Relaxed structures: CaPtSi3

In CaPtSi3, one Ca atom in 5 was replaced by Sc, Sr or Ba. All runs used one cell of 25 atoms, in which the atoms and the lattice relaxed.

Sc substituting for Ca in CaPtSi3 (I4mm), 1 in 5, relaxed in r2SCAN (VASP):
{"group": "I4", "cell": {"a": 9.43, "c": 9.775}, "sites": [["Ca", "8c", 0.0989, 0.7, 0.0962], ["Pt", "2a", 0, 0, 0.9517], ["Pt", "8c", 0.0977, 0.7033, 0.4565], ["Sc", "2a", 0, 0, 0.6203], ["Si", "2a", 0, 0, 0.1933], ["Si", "4b", 0, 0.5, 0.3385], ["Si", "8c", 0.0989, 0.701, 0.6982], ["Si", "8c", 0.0989, 0.1963, 0.3362], ["Si", "8c", 0.1022, 0.201, 0.8382]]}

Sc substituting for Ca in CaPtSi3 (I4mm), 1 in 5, relaxed in PBEsol (Quantum ESPRESSO):
{"group": "I4", "cell": {"a": 9.387, "c": 9.718}, "sites": [["Ca", "8c", 0.099, 0.6999, 0.0967], ["Pt", "2a", 0, 0, 0.9521], ["Pt", "8c", 0.0979, 0.7031, 0.4568], ["Sc", "2a", 0, 0, 0.6191], ["Si", "2a", 0, 0, 0.1931], ["Si", "4b", 0, 0.5, 0.3384], ["Si", "8c", 0.099, 0.1966, 0.336], ["Si", "8c", 0.0992, 0.701, 0.6981], ["Si", "8c", 0.1018, 0.201, 0.8379]]}

Sr substituting for Ca in CaPtSi3 (I4mm), 1 in 5, relaxed in r2SCAN (VASP):
{"group": "I4", "cell": {"a": 9.498, "c": 9.856}, "sites": [["Ca", "8c", 0.1004, 0.7, 0.0981], ["Pt", "2a", 0, 0, 0.9569], ["Pt", "8c", 0.1007, 0.6985, 0.4548], ["Si", "2a", 0, 0, 0.1993], ["Si", "4b", 0, 0.5, 0.3382], ["Si", "8c", 0.0997, 0.1999, 0.8394], ["Si", "8c", 0.1007, 0.6981, 0.6977], ["Si", "8c", 0.1009, 0.2022, 0.3384], ["Sr", "2a", 0, 0, 0.5965]]}

Sr substituting for Ca in CaPtSi3 (I4mm), 1 in 5, relaxed in PBEsol (Quantum ESPRESSO):
{"group": "I4", "cell": {"a": 9.447, "c": 9.799}, "sites": [["Ca", "8c", 0.1002, 0.7001, 0.0988], ["Pt", "2a", 0, 0, 0.9572], ["Pt", "8c", 0.1008, 0.6986, 0.4552], ["Si", "2a", 0, 0, 0.1991], ["Si", "4b", 0, 0.5, 0.338], ["Si", "8c", 0.0997, 0.1997, 0.839], ["Si", "8c", 0.1005, 0.6983, 0.6972], ["Si", "8c", 0.1008, 0.202, 0.3383], ["Sr", "2a", 0, 0, 0.5971]]}

Ba substituting for Ca in CaPtSi3 (I4mm), 1 in 5, relaxed in r2SCAN (VASP):
{"group": "I4", "cell": {"a": 9.563, "c": 9.859}, "sites": [["Ba", "2a", 0, 0, 0.5946], ["Ca", "8c", 0.1006, 0.7003, 0.0984], ["Pt", "2a", 0, 0, 0.9587], ["Pt", "8c", 0.102, 0.6963, 0.4532], ["Si", "2a", 0, 0, 0.2024], ["Si", "4b", 0, 0.5, 0.3377], ["Si", "8c", 0.0993, 0.1992, 0.8402], ["Si", "8c", 0.1013, 0.6961, 0.6978], ["Si", "8c", 0.1023, 0.2059, 0.3383]]}

Ba substituting for Ca in CaPtSi3 (I4mm), 1 in 5, relaxed in PBEsol (Quantum ESPRESSO):
{"group": "I4", "cell": {"a": 9.513, "c": 9.793}, "sites": [["Ba", "2a", 0, 0, 0.5952], ["Ca", "8c", 0.1004, 0.7003, 0.0988], ["Pt", "2a", 0, 0, 0.9593], ["Pt", "8c", 0.102, 0.6964, 0.4535], ["Si", "2a", 0, 0, 0.2024], ["Si", "4b", 0, 0.5, 0.3374], ["Si", "8c", 0.0989, 0.1991, 0.8398], ["Si", "8c", 0.1013, 0.6966, 0.6974], ["Si", "8c", 0.1019, 0.2051, 0.3384]]}
